Relaxed structures: Hf2TiTe3H6

In Hf2TiTe3H6, every Ti atom was replaced by Zr or Sn. Each began in the structure of Hf2TiTe3H6, and the atoms and the lattice relaxed within its symmetry.

Hf2TiTe3H6 (Cm), relaxed in PBEsol (our DFT code):
{"group": "Cm", "cell": {"a": 6.027, "b": 10.45, "c": 5.279, "beta": 112.39}, "sites": [["H", "2a", 0.1268, 0.5, 0.8586], ["H", "2a", 0.3058, 0, 0.9445], ["H", "4b", 0.1173, 0.1665, 0.856], ["H", "4b", 0.3213, 0.3377, 0.9491], ["Hf", "4b", 0.5, 0.1662, 0.0007], ["Te", "2a", 0.3081, 0.5, 0.4105], ["Te", "4b", 0.2976, 0.1638, 0.4036], ["Ti", "2a", 0.0001, 0, 0.007]]}

Hf2TiTe3H6 (Cm), relaxed in TM (VASP):
{"group": "Cm", "cell": {"a": 6.033, "b": 10.472, "c": 5.302, "beta": 112.36}, "sites": [["H", "2a", 0.126, 0.5, 0.8574], ["H", "2a", 0.3055, 0, 0.9444], ["H", "4b", 0.1185, 0.1694, 0.855], ["H", "4b", 0.324, 0.3375, 0.9569], ["Hf", "4b", 0.4991, 0.1664, 0.9988], ["Te", "2a", 0.3065, 0.5, 0.4078], ["Te", "4b", 0.297, 0.1638, 0.4012], ["Ti", "2a", 0.4981, 0.5, 0.0058]]}

Hf2TiTe3H6 (Cm), relaxed in vdW-DF-C09 (SIESTA):
{"group": "Cm", "cell": {"a": 6.06, "b": 10.524, "c": 5.317, "beta": 112.42}, "sites": [["H", "2a", 0.1288, 0.5, 0.8584], ["H", "2a", 0.3051, 0, 0.9429], ["H", "4b", 0.1192, 0.1695, 0.854], ["H", "4b", 0.3234, 0.338, 0.9536], ["Hf", "4b", 0.4987, 0.1665, 0.9999], ["Te", "2a", 0.3064, 0.5, 0.4106], ["Te", "4b", 0.2969, 0.1638, 0.4029], ["Ti", "2a", 0.4964, 0.5, 0.0066]]}

Hf2ZrTe3H6 (Cm), relaxed in r2SCAN (our DFT code):
{"group": "Cm", "cell": {"a": 6.22, "b": 10.774, "c": 5.413, "beta": 112.52}, "sites": [["H", "2a", 0.1176, 0.5, 0.8585], ["H", "2a", 0.3219, 0, 0.9541], ["H", "4b", 0.1207, 0.1675, 0.8592], ["H", "4b", 0.316, 0.3315, 0.9539], ["Hf", "4b", 0.0001, 0.3333, 0.0007], ["Te", "2a", 0.299, 0.5, 0.3985], ["Te", "4b", 0.3004, 0.1669, 0.4007], ["Zr", "2a", 0.0001, 0, 0.9993]]}

Hf2ZrTe3H6 (Cm), relaxed in HISS+SOC (our DFT code):
{"group": "Cm", "cell": {"a": 6.199, "b": 10.736, "c": 5.374, "beta": 112.61}, "sites": [["H", "2a", 0.1181, 0.5, 0.8563], ["H", "2a", 0.322, 0, 0.9566], ["H", "4b", 0.1194, 0.167, 0.857], ["H", "4b", 0.3172, 0.3318, 0.9564], ["Hf", "4b", 0.0002, 0.3333, 0.0011], ["Te", "2a", 0.2993, 0.5, 0.398], ["Te", "4b", 0.2999, 0.1667, 0.3999], ["Zr", "2a", 0.0001, 0, 0.9997]]}

Hf2SnTe3H6 (Cm), relaxed in r2SCAN (our DFT code):
{"group": "Cm", "cell": {"a": 6.285, "b": 10.97, "c": 5.57, "beta": 111.62}, "sites": [["H", "2a", 0.1766, 0.5, 0.0436], ["H", "2a", 0.4306, 0, 0.1515], ["H", "4b", 0.1872, 0.1712, 0.053], ["H", "4b", 0.3577, 0.3148, 0.1347], ["Hf", "4b", 0.002, 0.332, 0.0099], ["Sn", "2a", 0.4976, 0.5, 0.9952], ["Te", "2a", 0.2189, 0, 0.6023], ["Te", "4b", 0.1847, 0.3241, 0.5865]]}

Hf2SnTe3H6 (Cm), relaxed in TM (VASP):
{"group": "Cm", "cell": {"a": 6.225, "b": 10.764, "c": 5.517, "beta": 111.74}, "sites": [["H", "2a", 0.1685, 0.5, 0.0406], ["H", "2a", 0.4201, 0, 0.1551], ["H", "4b", 0.1923, 0.1732, 0.0557], ["H", "4b", 0.3648, 0.3207, 0.139], ["Hf", "4b", 0.002, 0.3329, 0.0085], ["Sn", "2a", 0.4985, 0.5, 0.9952], ["Te", "2a", 0.2135, 0, 0.5955], ["Te", "4b", 0.1841, 0.3243, 0.5839]]}

Hf2SnTe3H6 (Cm), relaxed in HISS+SOC (our DFT code):
{"group": "Cm", "cell": {"a": 6.256, "b": 10.962, "c": 5.528, "beta": 111.92}, "sites": [["H", "2a", 0.0687, 0.5, 0.8464], ["H", "2a", 0.3213, 0, 0.9592], ["H", "4b", 0.1389, 0.1841, 0.8612], ["H", "4b", 0.3134, 0.3287, 0.9502], ["Hf", "4b", 0.4981, 0.1683, 0.9897], ["Sn", "2a", 0.0063, 0, 0.0097], ["Te", "2a", 0.2837, 0.5, 0.398], ["Te", "4b", 0.3161, 0.1755, 0.4119]]}

Hf2SnTe3H6 (Cm), relaxed in vdW-DF-C09 (SIESTA):
{"group": "Cm", "cell": {"a": 6.266, "b": 10.872, "c": 5.567, "beta": 111.42}, "sites": [["H", "2a", 0.079, 0.5, 0.8459], ["H", "2a", 0.3328, 0, 0.952], ["H", "4b", 0.139, 0.1816, 0.8638], ["H", "4b", 0.3085, 0.3253, 0.9475], ["Hf", "4b", 0.4982, 0.1673, 0.9931], ["Sn", "2a", 0.4972, 0.5, 0.9934], ["Te", "2a", 0.2828, 0.5, 0.3999], ["Te", "4b", 0.315, 0.1744, 0.4197]]}
